Relaxed structures: Ga2AsSb

In Ga2AsSb, one Ga atom in 14 (next to 3 As and 1 Sb) was replaced by Al or Hg. All runs used one cell of 28 atoms, in which the atoms and the lattice relaxed.

Al substituting for Ga (next to 3 As and 1 Sb) in Ga2AsSb (R3m), 1 in 14, relaxed in r2SCAN (VASP):
{"group": "R3", "cell": {"a": 11.052, "c": 20.494}, "sites": [["Al", "3a", 0, 0, 0.2085], ["As", "3a", 0, 0, 0.8391], ["As", "9b", 0.0475, 0.8095, 0.5058], ["As", "9b", 0.1428, 0.4285, 0.8392], ["Ga", "3a", 0, 0, 0.7194], ["Ga", "9b", 0.0475, 0.8098, 0.3861], ["Ga", "9b", 0.0475, 0.8096, 0.8763], ["Ga", "9b", 0.1427, 0.4283, 0.7193], ["Ga", "9b", 0.1429, 0.4288, 0.2096], ["Sb", "3a", 0, 0, 0.3388], ["Sb", "9b", 0.0477, 0.8095, 0.0059], ["Sb", "9b", 0.143, 0.4285, 0.3392]]}

Al substituting for Ga (next to 3 As and 1 Sb) in Ga2AsSb (R3m), 1 in 14, relaxed in PBEsol (VASP):
{"group": "R3", "cell": {"a": 11.026, "c": 20.448}, "sites": [["Al", "3a", 0, 0, 0.2084], ["As", "3a", 0, 0, 0.8393], ["As", "9b", 0.0476, 0.8094, 0.5059], ["As", "9b", 0.1423, 0.4279, 0.8393], ["Ga", "3a", 0, 0, 0.7194], ["Ga", "9b", 0.0474, 0.8096, 0.8764], ["Ga", "9b", 0.0476, 0.8098, 0.3861], ["Ga", "9b", 0.1426, 0.4281, 0.7193], ["Ga", "9b", 0.143, 0.4289, 0.2096], ["Sb", "3a", 0, 0, 0.3388], ["Sb", "9b", 0.0477, 0.8095, 0.0059], ["Sb", "9b", 0.1431, 0.4286, 0.339]]}

Hg substituting for Ga (next to 3 As and 1 Sb) in Ga2AsSb (R3m), 1 in 14, relaxed in r2SCAN (VASP):
{"group": "R3", "cell": {"a": 11.063, "c": 20.656}, "sites": [["As", "3a", 0, 0, 0.8389], ["As", "9b", 0.0438, 0.8051, 0.5068], ["As", "9b", 0.1337, 0.4166, 0.8376], ["Ga", "3a", 0, 0, 0.7197], ["Ga", "9b", 0.0468, 0.8089, 0.3884], ["Ga", "9b", 0.0483, 0.8122, 0.8763], ["Ga", "9b", 0.1402, 0.4307, 0.2079], ["Ga", "9b", 0.1402, 0.4242, 0.72], ["Hg", "3a", 0, 0, 0.209], ["Sb", "3a", 0, 0, 0.3429], ["Sb", "9b", 0.0484, 0.8108, 0.0059], ["Sb", "9b", 0.145, 0.4279, 0.337]]}

Hg substituting for Ga (next to 3 As and 1 Sb) in Ga2AsSb (R3m), 1 in 14, relaxed in PBEsol (VASP):
{"group": "R3", "cell": {"a": 11.03, "c": 20.607}, "sites": [["As", "3a", 0, 0, 0.8391], ["As", "9b", 0.0438, 0.8051, 0.5069], ["As", "9b", 0.1346, 0.4176, 0.838], ["Ga", "3a", 0, 0, 0.7198], ["Ga", "9b", 0.0469, 0.8089, 0.3883], ["Ga", "9b", 0.0481, 0.8121, 0.8763], ["Ga", "9b", 0.1403, 0.4309, 0.2077], ["Ga", "9b", 0.1404, 0.424, 0.7201], ["Hg", "3a", 0, 0, 0.2088], ["Sb", "3a", 0, 0, 0.3424], ["Sb", "9b", 0.0486, 0.811, 0.0058], ["Sb", "9b", 0.1451, 0.428, 0.3368]]}
